Relaxed structures: Cs2PbSe3

Hydrostatic pressure was applied to Cs2PbSe3. The atoms and the lattice relaxed at each pressure.

Cs2PbSe3 (C2/m), relaxed in PBEsol (VASP):
{"group": "C2/m", "cell": {"a": 14.92, "b": 7.432, "c": 10.626, "beta": 125.09}, "sites": [["Cs", "4i", 0.0856, 0, 0.8691], ["Cs", "4i", 0.1853, 0.5, 0.317], ["Pb", "4i", 0.1254, 0.5, 0.6932], ["Se", "4h", 0, 0.2289, 0.5], ["Se", "4i", 0.1168, 0.5, 0.9275], ["Se", "4i", 0.1896, 0, 0.2719]]}

Cs2PbSe3 (C2/m), relaxed in WC (SIESTA):
{"group": "C2/m", "cell": {"a": 14.838, "b": 7.349, "c": 10.537, "beta": 124.64}, "sites": [["Cs", "4i", 0.0873, 0, 0.8726], ["Cs", "4i", 0.1827, 0.5, 0.3181], ["Pb", "4i", 0.1265, 0.5, 0.6945], ["Se", "4h", 0, 0.2224, 0.5], ["Se", "4i", 0.1176, 0.5, 0.9336], ["Se", "4i", 0.1864, 0, 0.2723]]}

Cs2PbSe3 (C2/m), at 1.5 GPa, relaxed in PBEsol (VASP):
{"group": "C2/m", "cell": {"a": 13.06, "b": 7.173, "c": 10.024, "beta": 116.91}, "sites": [["Cs", "4i", 0.1052, 0, 0.8779], ["Cs", "4i", 0.2098, 0.5, 0.358], ["Pb", "4i", 0.109, 0.5, 0.7004], ["Se", "4h", 0, 0.2225, 0.5], ["Se", "4i", 0.073, 0.5, 0.9429], ["Se", "4i", 0.181, 0, 0.2563]]}

Cs2PbSe3 (C2/m), at 1.5 GPa, relaxed in WC (SIESTA):
{"group": "C2/m", "cell": {"a": 13.157, "b": 7.137, "c": 10.036, "beta": 117.46}, "sites": [["Cs", "4i", 0.1047, 0, 0.8803], ["Cs", "4i", 0.2074, 0.5, 0.3555], ["Pb", "4i", 0.1127, 0.5, 0.7018], ["Se", "4h", 0, 0.2184, 0.5], ["Se", "4i", 0.0772, 0.5, 0.9445], ["Se", "4i", 0.1776, 0, 0.2577]]}

Cs2PbSe3 (C2/m), at 3 GPa, relaxed in PBEsol (VASP):
{"group": "C2/m", "cell": {"a": 12.795, "b": 7.015, "c": 9.883, "beta": 116.84}, "sites": [["Cs", "4i", 0.1109, 0, 0.8779], ["Cs", "4i", 0.2082, 0.5, 0.3592], ["Pb", "4i", 0.1121, 0.5, 0.7018], ["Se", "4h", 0, 0.2186, 0.5], ["Se", "4i", 0.0749, 0.5, 0.9462], ["Se", "4i", 0.1741, 0, 0.2534]]}

Cs2PbSe3 (C2/m), at 3 GPa, relaxed in WC (SIESTA):
{"group": "C2/m", "cell": {"a": 12.896, "b": 7.0, "c": 9.897, "beta": 117.25}, "sites": [["Cs", "4i", 0.11, 0, 0.8793], ["Cs", "4i", 0.2062, 0.5, 0.3578], ["Pb", "4i", 0.1153, 0.5, 0.7036], ["Se", "4h", 0, 0.216, 0.5], ["Se", "4i", 0.0782, 0.5, 0.9482], ["Se", "4i", 0.1711, 0, 0.254]]}

Cs2PbSe3 (C2/m), at 6 GPa, relaxed in PBEsol (VASP):
{"group": "C2/m", "cell": {"a": 12.485, "b": 6.791, "c": 9.656, "beta": 116.9}, "sites": [["Cs", "4i", 0.1173, 0, 0.8763], ["Cs", "4i", 0.2057, 0.5, 0.3612], ["Pb", "4i", 0.1176, 0.5, 0.7049], ["Se", "4h", 0, 0.2148, 0.5], ["Se", "4i", 0.0773, 0.5, 0.9507], ["Se", "4i", 0.1641, 0, 0.2477]]}

Cs2PbSe3 (C2/m), at 6 GPa, relaxed in WC (SIESTA):
{"group": "C2/m", "cell": {"a": 12.573, "b": 6.725, "c": 9.732, "beta": 116.96}, "sites": [["Cs", "4i", 0.1181, 0, 0.8797], ["Cs", "4i", 0.2029, 0.5, 0.3612], ["Pb", "4i", 0.1211, 0.5, 0.7079], ["Se", "4h", 0, 0.2092, 0.5], ["Se", "4i", 0.0794, 0.5, 0.9542], ["Se", "4i", 0.1605, 0, 0.2483]]}
